Relaxed structures: SrPb

Films of SrPb with (010) faces were cut to different thicknesses. Each has the bulk's composition, and bare surfaces. The in-plane lattice was held at the bulk's, and all atoms relaxed.

The (010) surface of SrPb (Cmcm), 6.1 Å film, relaxed in PBEsol (VASP):
4
Lattice="4.6123 0 0 0 5.0382 0 0 0 16.2662" pbc="T T F"
Sr 3.459 2.519 6.585
Pb 1.153 0 7.074
Pb 3.459 0 9.193
Sr 1.153 2.519 9.681

The (010) surface of SrPb (Cmcm), 12.2 Å film, relaxed in PBEsol (VASP):
8
Lattice="4.6123 0 0 0 5.0382 0 0 0 22.3608" pbc="T T F"
Sr 3.459 2.519 6.601
Pb 1.153 0 7.046
Pb 3.459 0 9.139
Sr 1.153 2.519 9.775
Sr 3.459 0 12.586
Pb 1.153 2.519 13.222
Pb 3.459 2.519 15.315
Sr 1.153 0 15.759

The (010) surface of SrPb (Cmcm), 18.3 Å film, relaxed in PBEsol (VASP):
12
Lattice="4.6123 0 0 0 5.0382 0 0 0 28.4554" pbc="T T F"
Sr 3.459 2.519 6.597
Pb 1.153 0 7.043
Pb 3.459 0 9.134
Sr 1.153 2.519 9.776
Sr 3.459 0 12.594
Pb 1.153 2.519 13.196
Pb 3.459 2.519 15.259
Sr 1.153 0 15.861
Sr 3.459 2.519 18.68
Pb 1.153 0 19.321
Pb 3.459 0 21.412
Sr 1.153 2.519 21.858
